Relaxed structures: Ti3VAl2C2

The amount of N in Ti3VAl2C2 was varied, by putting it in place of one C atom (next to 3 Ti and 3 V) in cells of 32 and 16 atoms. In each cell the atoms and the lattice relaxed.

N substituting for C (next to 3 Ti and 3 V) in Ti3VAl2C2 (P3m1), 12.5% N, relaxed in r2SCAN (VASP):
{"group": "P3m1", "cell": {"a": 6.0, "c": 13.577}, "sites": [["Al", "1b", "1/3", "2/3", 0.2569], ["Al", "1c", "2/3", "1/3", 0.7477], ["Al", "3d", 0.1663, 0.3327, 0.7483], ["Al", "3d", 0.3332, 0.1666, 0.2564], ["C", "1a", 0, 0, 0.0021], ["C", "3d", 0.5, 0, 0.002], ["C", "3d", 0.5002, 0.0003, 0.4935], ["N", "1a", 0, 0, 0.4951], ["Ti", "1b", "1/3", "2/3", 0.5816], ["Ti", "1b", "1/3", "2/3", 0.9163], ["Ti", "1c", "2/3", "1/3", 0.0888], ["Ti", "3d", 0.1667, 0.3334, 0.0885], ["Ti", "3d", 0.3317, 0.1659, 0.5805], ["Ti", "3d", 0.3333, 0.1667, 0.9165], ["V", "1c", "2/3", "1/3", 0.4133], ["V", "3d", 0.1658, 0.3317, 0.4137]]}

N substituting for C (next to 3 Ti and 3 V) in Ti3VAl2C2 (P3m1), 12.5% N, relaxed in PBEsol (VASP):
{"group": "P3m1", "cell": {"a": 5.966, "c": 13.503}, "sites": [["Al", "1b", "1/3", "2/3", 0.2568], ["Al", "1c", "2/3", "1/3", 0.7477], ["Al", "3d", 0.1664, 0.3327, 0.7484], ["Al", "3d", 0.3332, 0.1666, 0.2561], ["C", "1a", 0, 0, 0.0022], ["C", "3d", 0.5, 0, 0.0021], ["C", "3d", 0.5001, 0.0002, 0.4937], ["N", "1a", 0, 0, 0.4949], ["Ti", "1b", "1/3", "2/3", 0.5811], ["Ti", "1b", "1/3", "2/3", 0.9167], ["Ti", "1c", "2/3", "1/3", 0.0883], ["Ti", "3d", 0.1667, 0.3334, 0.0881], ["Ti", "3d", 0.3316, 0.1658, 0.5799], ["Ti", "3d", 0.3333, 0.1667, 0.9169], ["V", "1c", "2/3", "1/3", 0.4137], ["V", "3d", 0.1656, 0.3313, 0.4143]]}

N substituting for C (next to 3 Ti and 3 V) in Ti3VAl2C2 (P3m1), 25% N, relaxed in r2SCAN (VASP):
16
Lattice="-1.4997 -2.5975 0 2.9994 0 0 0 0 27.0797" pbc="T T T"
C 0 0 0.055
Ti 1.5 -0.866 1.232
Al 0 -1.732 3.51
V 1.5 -0.866 5.631
N 0 0 6.717
Ti 0 -1.732 7.846
Al 1.5 -0.866 10.09
Ti 0 -1.732 12.375
C 0 0 13.538
Ti 1.5 -0.866 14.712
Al 0 -1.732 16.994
V 1.5 -0.866 19.126
C 0 0 20.209
Ti 0 -1.732 21.404
Al 1.5 -0.866 23.686
Ti 0 -1.732 25.974

N substituting for C (next to 3 Ti and 3 V) in Ti3VAl2C2 (P3m1), 25% N, relaxed in PBEsol (VASP):
16
Lattice="-1.4919 -2.584 0 2.9837 0 0 0 0 26.9204" pbc="T T T"
C 0 0 0.06
Ti 1.492 -0.861 1.223
Al 0 -1.723 3.491
V 1.492 -0.861 5.613
N 0 0 6.675
Ti 0 -1.723 7.788
Al 1.492 -0.861 10.029
Ti 0 -1.723 12.304
C 0 0 13.455
Ti 1.492 -0.861 14.617
Al 0 -1.723 16.887
V 1.492 -0.861 19.019
C 0 0 20.093
Ti 0 -1.723 21.27
Al 1.492 -0.861 23.55
Ti 0 -1.723 25.83
